Tetragonal ZnFe7N2 from first principles

ZnFe7N2 was modelled from Mn4N (Pm-3m) by replacing 87.5% of the Mn by Fe in an ordered pattern, then replacing Mn by Zn.

Method
Structure relaxed by r2SCAN in our DFT code. Relaxed separately: the hybrid HSE06 (our DFT code) and PBEsol (our DFT code).

Computing times, on virtual CPUs of a shared AMD EPYC server
Method | k-points | One run
r2SCAN (our DFT code) | 9×9×9 | 2.4 min on 1 CPU
PBEsol (our DFT code) | 9×9×9 | 77 s on 1 CPU
MS0 (VASP) | 9×9×9 | not given
r2SCAN (our DFT code, second run) | 9×9×9 | 64 s on 1 CPU
HSE06 (our DFT code) | 9×9×9 | 92 s on 16 CPUs
HSE06 (VASP) | 5×5×5 | not given
PBEsol+DMFT (w2dynamics) | 10×10×10 | not given
One run is the wall time to compute the 10-atom cell from scratch, at fixed geometry with those k-points, plus any analysis of its bands, orbitals and charges, which differs between methods. DMFT's k-points and times are for primitive cells, which can have fewer atoms, and one run covers its bands and all the iterations of its loop.

r2SCAN tends to overstate a metal's moments. HSE06 tends to make a metal's bands too wide and its moments too large, so a GGA is often nearer to measurement. The density of states is a broadened average over interpolated bands, and can be 20% or more from the value at the Fermi level itself. Bulk ZnFe7N2 was computed with parallel spins. At its relaxed geometry under PBEsol, the lower of two antiparallel starts ends about 60 meV per magnetic atom higher, and no other order was tried.

Structure
The crystal is tetragonal (I4/mmm). Its primitive cell in fractional coordinates:
a, b, c = 5.457, 5.457, 5.457 Å; α, β, γ = 58.06°, 86.68°, 58.06°
N 0.7655 0.5 0.2655
N 0.2345 0.5 0.7345
Fe 0 0 0
Fe 0.5 0 0.5
Fe 0.5 0 0
Fe 0 0 0.5
Fe 0 0.5 0
Fe 0.5 0.5 0.5
Fe 0 0.5 0.5
Zn 0.5 0.5 0

Properties
Property | r2SCAN | HSE06 | PBEsol
Formation energy (eV/atom) | 0.025 | 0.044 | −0.008
Spin moment per atom (μB) | 1.83 | 1.91 | 1.53
Volume per atom (Å³) | 11.13 | 11.53 | 10.58
Bulk modulus (GPa) | n/a | n/a | 190
Density of states at E_F (states/eV per atom) | 0.52 | 0.22 | 0.92
Shear modulus (GPa) | n/a | n/a | 69

It has no band gap in r2SCAN, and the states at the Fermi level are mainly Fe d. It has none in HSE06 either. Dynamical mean-field theory (PBEsol+DMFT in w2dynamics; U = 7.2 eV and J = 0.82 eV on Fe d; a static U of 6 eV on N p) describes the paramagnet at 600 K. Such results depend on U and J, and some true Mott insulators stay metals. The paramagnet is a bad metal, in which d electrons of Fe scatter too strongly to form quasiparticles, so it has no mass enhancement. It has unscreened d moments of up to 2.7 μB.

Stability
At 0 K, r2SCAN finds no imaginary vibration at the zone centre, though the machine-learned potential PET-OMat-S finds it unstable, with imaginary vibration in a supercell of 80 atoms (down to 36i cm⁻¹). In r2SCAN it is unstable against its elements.